Relaxed structures: MoNi7

One point defect at a time was put into MoNi7: Ni vacancy (site 3 of 3); He interstitial. The perfect cell has 24 atoms. Its lattice was held, and the atoms relaxed.

MoNi7 (P-6m2), relaxed in r2SCAN+rVV10:
{"group": "P-6m2", "cell": {"a": 4.985, "c": 4.053}, "sites": [["Mo", "1a", 0, 0, 0], ["Ni", "1d", "1/3", "2/3", 0.5], ["Ni", "3j", 0.0019, 0.501, 0], ["Ni", "3k", 0.339, 0.1695, 0.5]]}

A neutral Ni vacancy (site 3 of 3) in MoNi7 (P-6m2), 24-atom cell, relaxed in r2SCAN:
23
Lattice="-5.0011 0 -4.0657 2.5005 4.331 -4.0657 2.5005 -4.331 -4.0657" pbc="T T T"
Ni -1.235 -2.167 -8.129
Mo -0.012 0.007 -8.131
Ni 2.513 -0.013 -8.135
Ni -1.235 2.182 -8.121
Ni 1.259 2.153 -8.134
Ni -1.223 -3.604 -6.117
Ni 0.009 -1.47 -6.08
Ni 2.481 -1.497 -6.103
Ni -2.493 -1.448 -6.099
Ni -3.739 0.727 -6.096
Ni -1.276 0.746 -6.1
Ni 1.257 0.721 -6.083
Ni 3.717 0.732 -6.097
Ni -2.497 2.882 -6.114
Ni 0.036 2.931 -6.094
Ni 2.502 2.874 -6.101
Mo 2.456 -4.298 -4.117
Ni 1.269 -2.184 -4.086
Ni 2.494 -0.022 -4.076
Ni -1.233 2.162 -4.062
Ni 1.247 2.167 -4.066
Ni -2.475 -0.007 -4.045
Mo -0.051 0.022 -4.014

A neutral Ni vacancy (site 3 of 3) in MoNi7 (P-6m2), 24-atom cell, relaxed in PBEsol:
23
Lattice="-4.9879 0 -4.0534 2.494 4.3197 -4.0534 2.494 -4.3197 -4.0534" pbc="T T T"
Ni -1.234 -2.161 -8.105
Mo -0.01 0.006 -8.107
Ni 2.505 -0.011 -8.111
Ni 1.254 2.149 -8.109
Ni -1.233 2.176 -8.098
Ni -1.22 -3.595 -6.098
Ni 0.009 -1.466 -6.063
Ni 2.476 -1.492 -6.084
Ni -2.487 -1.444 -6.08
Ni -3.728 0.725 -6.079
Ni -1.269 0.742 -6.081
Ni 1.253 0.718 -6.064
Ni 3.71 0.728 -6.08
Ni -2.489 2.875 -6.096
Ni 0.036 2.922 -6.076
Ni 2.496 2.866 -6.082
Mo 2.451 -4.287 -4.104
Ni 1.263 -2.176 -4.072
Ni 2.487 -0.02 -4.062
Ni 1.243 2.162 -4.053
Ni -2.472 -0.006 -4.035
Mo -0.05 0.021 -4.002
Ni -1.232 2.156 -4.049

A neutral Ni vacancy (site 3 of 3) in MoNi7 (P-6m2), 24-atom cell, relaxed in r2SCAN+rVV10:
23
Lattice="-4.9848 0 -4.0527 2.4924 4.317 -4.0527 2.4924 -4.317 -4.0527" pbc="T T T"
Ni -1.231 -2.159 -8.103
Mo -0.013 0.007 -8.105
Ni 2.504 -0.012 -8.11
Ni 1.254 2.146 -8.108
Ni -1.232 2.175 -8.095
Ni -1.216 -3.592 -6.098
Ni 0.01 -1.468 -6.061
Ni 2.473 -1.494 -6.084
Ni -2.485 -1.444 -6.079
Ni -3.723 0.726 -6.077
Ni -1.272 0.744 -6.08
Ni 1.253 0.718 -6.063
Ni 3.705 0.73 -6.078
Ni -2.488 2.873 -6.095
Ni 0.038 2.923 -6.075
Ni 2.495 2.862 -6.081
Mo 2.446 -4.282 -4.109
Ni 1.263 -2.176 -4.074
Ni 2.485 -0.021 -4.063
Ni 1.244 2.16 -4.053
Ni -2.469 -0.006 -4.031
Mo -0.053 0.023 -3.997
Ni -1.23 2.155 -4.048
